Relaxed structures: AlN

A uniaxial stress strained AlN along [0001]. Positive strain is tensile. The atoms and the rest of the lattice relaxed, so that the only stress is the imposed one.

AlN (P63/mmc), -2.4% uniaxial strain along [0001], relaxed in PBE (VASP):
{"group": "P6_3/mmc", "cell": {"a": 3.333, "c": 4.087}, "sites": [["Al", "2d", "1/3", "2/3", 0.75], ["N", "2c", "1/3", "2/3", 0.25]]}

AlN (P63/mmc), -1.2% uniaxial strain along [0001], relaxed in PBE (VASP):
{"group": "P6_3/mmc", "cell": {"a": 3.322, "c": 4.137}, "sites": [["Al", "2d", "1/3", "2/3", 0.75], ["N", "2c", "1/3", "2/3", 0.25]]}

AlN (P63/mmc), +1.2% uniaxial strain along [0001], relaxed in PBE (VASP):
{"group": "P6_3/mmc", "cell": {"a": 3.303, "c": 4.238}, "sites": [["Al", "2d", "1/3", "2/3", 0.75], ["N", "2c", "1/3", "2/3", 0.25]]}

AlN (P63/mmc), +2.4% uniaxial strain along [0001], relaxed in PBE (VASP):
{"group": "P6_3/mmc", "cell": {"a": 3.294, "c": 4.288}, "sites": [["Al", "2d", "1/3", "2/3", 0.75], ["N", "2c", "1/3", "2/3", 0.25]]}

AlN (P63/mmc), +2.4% uniaxial strain along [0001], other dimensions held, relaxed in PBE (VASP):
{"group": "P6_3/mmc", "cell": {"a": 3.312, "c": 4.288}, "sites": [["Al", "2d", "1/3", "2/3", 0.75], ["N", "2c", "1/3", "2/3", 0.25]]}
